Relaxed structures: Mn4ZnO8

In Mn4ZnO8, every Zn atom was replaced by Cd or Hg. Each began in the structure of Mn4ZnO8, and the atoms and the lattice relaxed within its symmetry.

Mn4ZnO8 (C2/m), spin-polarized, relaxed in revPBE (SIESTA):
{"group": "C2/m", "cell": {"a": 10.093, "b": 5.905, "c": 6.091, "beta": 123.71}, "sites": [["Mn", "2a", 0, 0, 0], ["Mn", "2b", 0, 0.5, 0], ["Mn", "4e", 0.25, 0.25, 0], ["O", "4i", 0.2312, 0.5, 0.1922], ["O", "4i", 0.2438, 0, 0.203], ["O", "8j", 0.0211, 0.2673, 0.7938], ["Zn", "2d", 0, 0.5, 0.5]]}

Mn4CdO8 (C2/m), spin-polarized, relaxed in revPBE (SIESTA):
{"group": "C2/m", "cell": {"a": 10.071, "b": 5.917, "c": 6.497, "beta": 121.16}, "sites": [["Cd", "2d", 0, 0.5, 0.5], ["Mn", "2a", 0, 0, 0], ["Mn", "2b", 0, 0.5, 0], ["Mn", "4e", 0.25, 0.25, 0], ["O", "4i", 0.2254, 0.5, 0.1758], ["O", "4i", 0.2334, 0, 0.1828], ["O", "8j", 0.0272, 0.2635, 0.8135]]}

Mn4HgO8 (C2/m), held on the lattice of Mn4ZnO8, spin-polarized, relaxed in PBE (VASP):
{"group": "C2/m", "cell": {"a": 10.012, "b": 5.856, "c": 6.043, "beta": 123.48}, "sites": [["Hg", "2d", 0, 0.5, 0.5], ["Mn", "2a", 0, 0, 0], ["Mn", "2b", 0, 0.5, 0], ["Mn", "4e", 0.25, 0.25, 0], ["O", "4i", 0.2286, 0.5, 0.1883], ["O", "4i", 0.2298, 0, 0.1905], ["O", "8j", 0.022, 0.2471, 0.808]]}

Mn4HgO8 (C2/m), held on the lattice of Mn4ZnO8, spin-polarized, relaxed in revPBE (SIESTA):
{"group": "C2/m", "cell": {"a": 10.096, "b": 5.905, "c": 6.091, "beta": 123.73}, "sites": [["Hg", "2d", 0, 0.5, 0.5], ["Mn", "2a", 0, 0, 0], ["Mn", "2b", 0, 0.5, 0], ["Mn", "4e", 0.25, 0.25, 0], ["O", "4i", 0.2292, 0.5, 0.1896], ["O", "4i", 0.2308, 0, 0.1912], ["O", "8j", 0.0225, 0.2482, 0.807]]}
